Relaxed structures: HfTa4Nb2C7

One point defect at a time was put into HfTa4Nb2C7: Nb vacancy; Hf-on-Nb antisite; H interstitial. The perfect cell has 28 atoms. Its lattice was held, and the atoms relaxed.

HfTa4Nb2C7 (P-1), relaxed in r2SCAN:
{"group": "P-1", "cell": {"a": 3.174, "b": 7.103, "c": 7.784, "alpha": 111.44, "beta": 90.0, "gamma": 102.91}, "sites": [["C", "1d", 0.5, 0, 0], ["C", "2i", 0.0716, 0.1431, 0.7216], ["C", "2i", 0.2138, 0.4277, 0.1413], ["C", "2i", 0.3573, 0.7145, 0.575], ["Hf", "1f", 0.5, 0, 0.5], ["Nb", "2i", 0.2156, 0.4311, 0.6429], ["Ta", "2i", 0.0737, 0.1467, 0.2125], ["Ta", "2i", 0.3545, 0.7093, 0.0706]]}

HfTa4Nb2C7 (P-1), relaxed in PBEsol:
{"group": "P-1", "cell": {"a": 3.155, "b": 7.06, "c": 7.737, "alpha": 111.4, "beta": 90.0, "gamma": 102.91}, "sites": [["C", "1d", 0.5, 0, 0], ["C", "2i", 0.0718, 0.1437, 0.7214], ["C", "2i", 0.2141, 0.4282, 0.142], ["C", "2i", 0.3568, 0.7137, 0.5742], ["Hf", "1f", 0.5, 0, 0.5], ["Nb", "2i", 0.2151, 0.4302, 0.643], ["Ta", "2i", 0.0728, 0.1461, 0.2129], ["Ta", "2i", 0.355, 0.7101, 0.0702]]}

HfTa4Nb2C7 (P-1), relaxed in r2SCAN+SOC:
{"group": "P-1", "cell": {"a": 3.172, "b": 7.102, "c": 7.781, "alpha": 111.44, "beta": 90.0, "gamma": 102.91}, "sites": [["C", "1d", 0.5, 0, 0], ["C", "2i", 0.0716, 0.1431, 0.7216], ["C", "2i", 0.2138, 0.4276, 0.1412], ["C", "2i", 0.3574, 0.7147, 0.5751], ["Hf", "1f", 0.5, 0, 0.5], ["Nb", "2i", 0.2156, 0.431, 0.6428], ["Ta", "2i", 0.0736, 0.1467, 0.2126], ["Ta", "2i", 0.3545, 0.7094, 0.0707]]}

A neutral Nb vacancy in HfTa4Nb2C7 (P-1), 28-atom cell, relaxed in r2SCAN:
27
Lattice="0 -6.3471 0 6.9236 -1.5868 -0.0016 -2.9169 3.1736 7.2163" pbc="T T T"
Ta 4.694 -3.175 0.464
Ta 4.717 -6.355 0.603
C 2.561 -6.345 1.024
C 2.547 -3.176 1.013
Ta 0.382 -3.165 1.453
Ta 0.438 0.005 1.589
C 5.123 -4.757 2.018
C 5.118 -1.592 2.023
Nb 2.873 -1.542 2.648
Nb 2.882 -4.779 2.654
C 0.764 -4.718 3
C 0.748 -1.634 2.993
Hf -1.418 -1.569 3.613
Hf -1.355 1.568 3.636
C 3.268 -3.175 4.146
C 3.294 0.006 4.135
Nb 1.107 -3.175 4.642
C -1.106 -3.174 5.207
C -1.172 -0.005 5.248
Ta 3.514 -1.563 5.629
Ta 3.573 -4.789 5.67
C 1.44 -1.615 6.237
C 1.462 1.623 6.238
Ta -0.686 -1.569 6.643
Ta -0.682 1.544 6.647
C 3.991 -3.182 7.208
C 3.999 0.009 7.202

A neutral Nb vacancy in HfTa4Nb2C7 (P-1), 28-atom cell, relaxed in PBEsol:
27
Lattice="0 -6.3101 0 6.8811 -1.5775 0.0004 -2.8969 3.1551 7.1737" pbc="T T T"
Ta 4.67 -3.154 0.467
Ta 4.696 -6.316 0.581
C 2.546 -6.308 1.019
C 2.533 -3.157 1.015
Ta 0.374 -3.148 1.459
Ta 0.426 0.003 1.575
C 5.09 -4.73 2.012
C 5.085 -1.583 2.013
Nb 2.876 -4.748 2.622
Nb 2.868 -1.541 2.618
C 0.762 -4.697 3.001
C 0.749 -1.618 2.996
Hf -1.412 -1.561 3.595
Hf -1.358 1.56 3.612
C 3.247 -3.156 4.119
C 3.262 0.006 4.109
Nb 1.097 -3.157 4.61
C -1.095 -3.156 5.174
C -1.156 -0.004 5.214
Ta 3.564 -4.758 5.635
Ta 3.506 -1.555 5.603
C 1.432 -1.599 6.188
C 1.452 1.607 6.188
Ta -0.691 -1.562 6.62
Ta -0.684 1.542 6.622
C 3.969 -3.162 7.168
C 3.977 0.008 7.163

A neutral Nb vacancy in HfTa4Nb2C7 (P-1), 28-atom cell, relaxed in r2SCAN+SOC:
27
Lattice="0 -6.3445 0 6.9224 -1.5861 -0.0013 -2.9161 3.1723 7.2136" pbc="T T T"
Ta 4.694 -3.173 0.464
Ta 4.717 -6.352 0.603
C 2.56 -6.342 1.023
C 2.546 -3.174 1.013
Ta 0.382 -3.164 1.452
Ta 0.438 0.005 1.588
C 5.122 -4.756 2.018
C 5.117 -1.591 2.022
Nb 2.872 -1.542 2.647
Nb 2.882 -4.778 2.654
C 0.763 -4.716 2.999
C 0.747 -1.632 2.992
Hf -1.418 -1.568 3.612
Hf -1.355 1.567 3.635
C 3.269 -3.173 4.145
C 3.294 0.006 4.135
Nb 1.107 -3.174 4.64
C -1.106 -3.172 5.205
C -1.172 -0.005 5.245
Ta 3.514 -1.562 5.627
Ta 3.573 -4.787 5.668
C 1.44 -1.615 6.235
C 1.462 1.622 6.236
Ta -0.686 -1.568 6.64
Ta -0.682 1.544 6.645
C 3.991 -3.181 7.206
C 3.998 0.009 7.2

A neutral Hf-on-Nb antisite in HfTa4Nb2C7 (P-1), 28-atom cell, relaxed in r2SCAN:
28
Lattice="0 -6.3471 0 6.9236 -1.5868 -0.0016 -2.9169 3.1736 7.2163" pbc="T T T"
Ta 4.715 -6.346 0.516
Ta 4.708 -3.175 0.517
C 2.554 -6.348 1.016
C 2.544 -3.173 1.02
Ta 0.388 -3.175 1.526
Ta 0.391 0.001 1.531
C 5.125 -4.759 2.012
C 5.121 -1.589 2.011
Nb 2.913 -4.756 2.562
Nb 2.91 -1.589 2.562
C 0.742 -4.749 3.053
C 0.737 -1.599 3.055
Hf 5.465 -6.343 3.601
Hf 5.457 -3.177 3.602
C 3.27 -3.172 4.149
C 3.281 -0.001 4.15
Nb 1.109 -3.173 4.634
Hf 1.092 0 4.636
C -1.113 -3.174 5.209
C -1.124 0.001 5.212
Ta 3.623 -4.758 5.685
Ta 3.619 -1.589 5.684
C 1.454 -1.595 6.207
C 1.46 1.596 6.204
Ta -0.714 -1.593 6.721
Ta -0.707 1.591 6.72
C 4 -3.175 7.211
C 4.005 0.002 7.212

A neutral Hf-on-Nb antisite in HfTa4Nb2C7 (P-1), 28-atom cell, relaxed in PBEsol:
28
Lattice="0 -6.3101 0 6.8811 -1.5775 0.0004 -2.8969 3.1551 7.1737" pbc="T T T"
Ta 4.692 -6.31 0.511
Ta 4.685 -3.156 0.512
C 2.54 -6.311 1.017
C 2.531 -3.155 1.019
Ta 0.382 -3.156 1.52
Ta 0.384 0 1.525
C 5.089 -4.731 2.004
C 5.086 -1.579 2.003
Nb 2.9 -4.729 2.552
Nb 2.897 -1.58 2.552
C 0.741 -4.72 3.038
C 0.736 -1.591 3.04
Hf -1.447 -4.729 3.582
Hf 5.427 -3.158 3.584
C 3.248 -3.154 4.12
C 3.262 0 4.12
Nb 1.097 -3.155 4.608
Hf 1.085 0 4.61
C -1.1 -3.156 5.176
C -1.115 0.001 5.181
Ta 3.604 -4.731 5.648
Ta 3.599 -1.579 5.648
C 1.445 -1.588 6.169
C 1.451 1.588 6.167
Ta -0.712 -1.582 6.682
Ta -0.706 1.581 6.681
C 3.979 -3.156 7.171
C 3.982 0.002 7.172

A neutral Hf-on-Nb antisite in HfTa4Nb2C7 (P-1), 28-atom cell, relaxed in r2SCAN+SOC:
28
Lattice="0 -6.3445 0 6.9224 -1.5861 -0.0013 -2.9161 3.1723 7.2136" pbc="T T T"
Ta 4.714 -6.344 0.515
Ta 4.707 -3.173 0.517
C 2.553 -6.345 1.015
C 2.543 -3.172 1.019
Ta 0.388 -3.174 1.526
Ta 0.39 0.001 1.531
C 5.124 -4.757 2.012
C 5.12 -1.588 2.011
Nb 2.913 -4.754 2.561
Nb 2.91 -1.589 2.562
C 0.741 -4.748 3.052
C 0.737 -1.598 3.054
Hf 5.464 -6.34 3.6
Hf 5.457 -3.176 3.601
C 3.27 -3.171 4.148
C 3.281 -0.001 4.149
Nb 1.109 -3.172 4.632
Hf 1.092 0 4.634
C -1.113 -3.173 5.206
C -1.123 0.001 5.209
Ta 3.622 -4.756 5.683
Ta 3.619 -1.588 5.682
C 1.455 -1.594 6.205
C 1.461 1.595 6.203
Ta -0.714 -1.592 6.718
Ta -0.707 1.59 6.717
C 4 -3.174 7.209
C 4.005 0.002 7.21

A neutral H interstitial in HfTa4Nb2C7 (P-1), 28-atom cell, relaxed in r2SCAN:
29
Lattice="0 -6.3471 0 6.9236 -1.5868 -0.0016 -2.9169 3.1736 7.2163" pbc="T T T"
Ta 4.684 -6.373 0.501
Ta 4.679 -3.158 0.499
C 2.52 -6.345 1.007
C 2.52 -3.181 1.007
Ta 0.365 -3.214 1.504
Ta 0.353 0.033 1.509
C 5.092 -4.763 1.991
C 5.105 -1.59 2.011
Nb 2.895 -1.583 2.523
Nb 2.871 -4.773 2.58
C 0.702 -4.761 3.036
C 0.727 -1.593 3.003
Hf 5.366 -3.175 3.588
Hf 5.436 -0.005 3.603
C 3.239 -3.178 4.134
H 0.386 -1.589 4.084
C 3.251 -0.004 4.141
Nb 1.129 -3.323 4.675
Nb 1.125 0.142 4.671
C -1.132 -3.173 5.193
C -1.132 -0.007 5.196
Ta 3.605 -4.763 5.692
Ta 3.571 -1.591 5.671
C 1.433 -1.589 6.172
C 1.45 1.58 6.24
Ta -0.706 -1.588 6.706
Ta -0.726 1.583 6.694
C 3.981 -3.17 7.189
C 3.993 -0.01 7.214

A neutral H interstitial in HfTa4Nb2C7 (P-1), 28-atom cell, relaxed in PBEsol:
29
Lattice="0 -6.3101 0 6.8811 -1.5775 0.0004 -2.8969 3.1551 7.1737" pbc="T T T"
Ta 4.663 -6.333 0.496
Ta 4.658 -3.142 0.492
C 2.509 -6.31 1.005
C 2.509 -3.161 1.007
Ta 0.359 -3.191 1.502
Ta 0.351 0.029 1.503
C 5.058 -4.736 1.98
C 5.068 -1.581 1.997
Nb 2.878 -1.573 2.522
Nb 2.859 -4.744 2.558
C 0.705 -4.734 3.026
C 0.725 -1.584 3.003
Hf 5.337 -3.156 3.562
Hf 5.406 -0.005 3.58
C 3.217 -3.16 4.105
H 0.355 -1.579 4.106
C 3.232 -0.002 4.111
Nb 1.117 -3.287 4.643
Nb 1.115 0.124 4.636
C -1.117 -3.155 5.159
C -1.117 -0.007 5.162
Ta 3.563 -1.582 5.635
Ta 3.59 -4.736 5.651
C 1.425 -1.58 6.132
C 1.442 1.57 6.189
Ta -0.71 -1.58 6.667
Ta -0.723 1.574 6.659
C 3.961 -3.152 7.149
C 3.97 -0.01 7.172

A neutral H interstitial in HfTa4Nb2C7 (P-1), 28-atom cell, relaxed in r2SCAN+SOC:
29
Lattice="0 -6.3445 0 6.9224 -1.5861 -0.0013 -2.9161 3.1723 7.2136" pbc="T T T"
C 6.908 -3.183 -0.002
Ta 4.683 -6.371 0.502
Ta 4.679 -3.157 0.499
C 2.519 -6.343 1.006
C 2.52 -3.179 1.007
Ta 0.364 -3.213 1.503
Ta 0.352 0.033 1.508
C 5.092 -4.761 1.991
C 5.104 -1.59 2.011
Nb 2.895 -1.582 2.523
Nb 2.87 -4.771 2.579
C 0.701 -4.759 3.034
C 0.726 -1.593 3.002
Hf 5.365 -3.173 3.587
Hf 5.435 -0.005 3.602
C 3.24 -3.177 4.134
H 0.386 -1.589 4.083
C 3.251 -0.004 4.14
Nb 1.129 -3.322 4.674
Nb 1.126 0.142 4.669
C -1.131 -3.172 5.19
C -1.131 -0.007 5.193
Ta 3.605 -4.761 5.69
Ta 3.571 -1.59 5.67
C 1.433 -1.588 6.171
C 1.45 1.579 6.239
Ta -0.705 -1.587 6.703
Ta -0.726 1.583 6.691
C 3.981 -3.169 7.187
